Monoclinic NiPd3Pt4Sn4 from first principles

NiPd3Pt4Sn4 was modelled from PdPtSn (P21/m) by replacing 25% of the Pd by Ni in an ordered pattern.

We optimised the atoms and lattice with plane-wave r2SCAN in VASP, keeping the symmetry. For comparison we relaxed it with PBEsol (VASP) and the machine-learned potential PET-OMat-S.

Computing times, on virtual CPUs of a shared Intel Xeon server
Method | k-points | One run
r2SCAN (VASP) | 6×6×5 | not given
r2SCAN (GPAW) | 6×6×5 | 8.3 min on 8 CPUs
PBEsol (VASP) | 6×6×5 | not given
PET-OMat-S | n/a | under 1 s on 1 CPU
One run is the wall time to compute the 12-atom cell from scratch, at fixed geometry with those k-points, plus any analysis of its bands, orbitals and charges, which differs between methods.

The properties listed below are for a state with no moment on Ni. The density of states is a broadened average over interpolated bands, and can be 20% or more from the value at the Fermi level itself.

The crystal is monoclinic (Cm). Its primitive cell in extended XYZ format, in Å:
12
Lattice="-4.0619 3.898 0.0006 -4.0619 -3.898 0.0006 3.0363 0 6.5133" pbc="T T T"
Ni -3.543 -0.975 1.059
Pd -3.572 2.924 0.97
Pd -1.502 -2.895 5.529
Pd -1.502 0.946 5.529
Sn -3.535 -0.975 5.081
Sn 0.497 -0.975 5.169
Sn -5.611 0.953 1.397
Sn -1.549 0.996 1.397
Pt -1.531 -0.975 3.244
Pt -1.542 2.924 3.294
Pt -3.569 -2.923 3.21
Pt -3.569 0.974 3.21

At 0 K, PET-OMat-S finds no imaginary vibration in a supercell of 48 atoms. Its r2SCAN energy of mixing from PdPtSn and NiPtSn in the P21/m structure is +19 meV/atom.

Property | Method and value
Formation energy (eV/atom) | r2SCAN gives −0.400, PBEsol gives −0.428, PET-OMat-S gives −0.406
Volume per atom (Å³) | r2SCAN gives 17.19, PBEsol gives 16.73, PET-OMat-S gives 17.52
Bulk modulus (GPa) | PET-OMat-S gives 127
Density of states within 0.4 eV of E_F (states/eV per atom) | r2SCAN gives 0.31, PBEsol gives 0.34

It has no band gap in r2SCAN, and the states at the Fermi level are mainly Pt d, Pd d and Ni d.